Relaxed structures: ZnPbO2

In ZnPbO2, every Pb atom was replaced by Cu or Ge. Each began in the structure of ZnPbO2, and the atoms and the lattice relaxed within its symmetry.

ZnCuO2 (P4mm), unstable to distortion according to a learned potential, relaxed in rev-vdW-DF2 (VASP):
{"group": "P4mm", "cell": {"a": 3.9, "c": 9.968}, "sites": [["Cu", "1a", 0, 0, 0.3618], ["Cu", "1a", 0, 0, 0.6419], ["Cu", "1b", 0.5, 0.5, 0.6859], ["O", "2c", 0, 0.5, 0.0055], ["O", "2c", 0, 0.5, 0.3337], ["O", "2c", 0, 0.5, 0.6678], ["Zn", "1a", 0, 0, 0.0426], ["Zn", "1b", 0.5, 0.5, 0.3], ["Zn", "1b", 0.5, 0.5, 0.9539]]}

ZnGeO2 (P4mm), unstable to distortion according to a learned potential, relaxed in rev-vdW-DF2 (VASP):
{"group": "P4mm", "cell": {"a": 3.83, "c": 11.59}, "sites": [["Ge", "1a", 0, 0, 0.3847], ["Ge", "1a", 0, 0, 0.7518], ["Ge", "1b", 0.5, 0.5, 0.5848], ["O", "2c", 0, 0.5, 0.0209], ["O", "2c", 0, 0.5, 0.3026], ["O", "2c", 0, 0.5, 0.6697], ["Zn", "1a", 0, 0, 0.0621], ["Zn", "1b", 0.5, 0.5, 0.2527], ["Zn", "1b", 0.5, 0.5, 0.9774]]}
